Cubic LaFe7O12 from first principles

This crystal was modelled from LaMn7O12 (C2/m) by replacing Mn by Fe.

Method
PBEsol: plane-wave DFT (VASP), gave the structure
MACE-MPA-0: machine-learned potential, relaxed for itself

Computing times, on virtual CPUs of a shared Intel Xeon server
Method | k-points | One run
PBEsol (VASP) | 6×6×6 | 13 min on 8 CPUs
r2SCAN (VASP) | 6×6×6 | 19 min on 12 CPUs
MS-PBEl (VASP) | 6×6×6 | 16 min on 12 CPUs
HSE06 (VASP) | 3×3×3 | 72 min on 16 CPUs
MACE-MPA-0 | n/a | under 1 s on 1 CPU
One run is the wall time to compute the 20-atom cell from scratch, at fixed geometry with those k-points, plus any analysis of its bands, orbitals and charges, which differs between methods.

A machine-learned potential finds that this structure, once disturbed, distorts and gains at least 29 meV per atom. PBEsol often misses the gap of magnetic compounds like this one. The spins were started parallel, and another order may lie lower.

Properties
Property | Method and value
Formation energy (eV/atom) | PBEsol gives −1.560
Spin moment per atom (μB) | PBEsol gives 0.65
Volume per atom (Å³) | PBEsol gives 9.17, MACE-MPA-0 gives 10.96
Bulk modulus (GPa) | MACE-MPA-0 gives 161

It has no band gap in PBEsol, and the states at the Fermi level are mainly Fe d. r2SCAN in the program VASP disagrees on the spin moment per atom, giving 1.22 μB. MS-PBEl typically makes a semiconductor's gap 0.7 eV too narrow. MS-PBEl in the program VASP disagrees on the band gap, giving 0.36 eV. PBEsol+DMFT in the program w2dynamics has no result, as it moved more charge than its fixed density allows.

Stability
At 0 K, MACE-MPA-0 finds it unstable, with imaginary vibration at the zone centre (down to 54i cm⁻¹).

Structure
The crystal is cubic (Im-3). Its primitive cell in extended XYZ format, in Å:
20
Lattice="5.0618 -3.5792 -0.0004 5.0618 3.5792 -0.0004 -5.0615 0 5.0622" pbc="T T T"
O -2.58 0 4.399
O 7.642 0 0.662
O -0.662 0 2.482
O 5.725 0 2.58
O 0.91 -1.356 4.152
O 4.152 1.356 0.909
O 4.152 -1.356 0.909
O 0.91 1.356 4.152
O 3.49 -1.286 3.49
O 1.572 1.286 1.572
O 1.572 -1.286 1.572
O 3.49 1.286 3.49
Fe 5.062 0 0
Fe -2.531 0 2.531
Fe 2.531 0 2.531
Fe 2.531 1.79 0
Fe 2.531 -1.79 0
Fe 0 1.79 2.531
Fe 0 -1.79 2.531
La 0 0 0